Tetragonal AuCuSb2O2Se2 from first principles

This crystal was modelled from AgCuBi2O2Se2 (P-4m2) by replacing Ag by Au, then replacing Bi by Sb.

r2SCAN: meta-GGA DFT (VASP), gave the structure
HSE06: hybrid DFT (VASP), at the r2SCAN geometry
PBEsol: plane-wave DFT (VASP), relaxed for itself

Computing times, on virtual CPUs of a shared Intel Xeon server
Method | k-points | One run
r2SCAN (VASP) | 9×9×4 | not given
r2SCAN (GPAW) | 9×9×4 | 2.6 min on 8 CPUs
PBEsol (VASP) | 9×9×4 | not given
revTPSS (VASP) | 9×9×4 | not given
TM (VASP) | 9×9×4 | not given
HSE06 (VASP) | 8×8×4 | not given
sX-LDA (VASP) | 5×5×2 | not given
One run is the wall time to compute the 8-atom cell from scratch, at fixed geometry with those k-points, plus any analysis of its bands, orbitals and charges, which differs between methods. HSE06 (VASP) takes its exact exchange from every second k-point along each axis.

A machine-learned potential finds that this structure, once disturbed, distorts and gains at least 88 meV per atom. The HSE06 k-mesh misses a band edge, which was reached by a step of 0.48 eV along the r2SCAN bands. Spin-orbit coupling is left out of the properties listed below, though the crystal holds Sb. The density of states is a broadened average over interpolated bands, and can be 20% or more from the value at the Fermi level itself.

data_AuCuSb2O2Se2
_symmetry_space_group_name_H-M 'P-4m2'
_symmetry_Int_Tables_number 115
_cell_length_a 3.814
_cell_length_b 3.814
_cell_length_c 9.45
_cell_angle_alpha 90
_cell_angle_beta 90
_cell_angle_gamma 90
loop_
_atom_site_label
_atom_site_fract_x
_atom_site_fract_y
_atom_site_fract_z
O1 0.5 0.5 0.5
O2 0 0 0.5
Cu1 0.5 0.5 0
Se1 0.5 0 0.1996
Au1 0 0 0
Sb1 0 0.5 0.3711

Property | Method and value
Band gap (eV) | r2SCAN gives 0.11, HSE06 gives 0.54, PBEsol gives 0.00
Formation energy (eV/atom) | r2SCAN gives −0.557, PBEsol gives −0.576
Volume per atom (Å³) | r2SCAN gives 17.19, PBEsol gives 16.77
Density of states at E_F (states/eV per atom) | PBEsol gives 0.06

At 0 K, the machine-learned potential MACE-MPA-0 finds it unstable, with imaginary vibration at the zone centre (down to 89i cm⁻¹).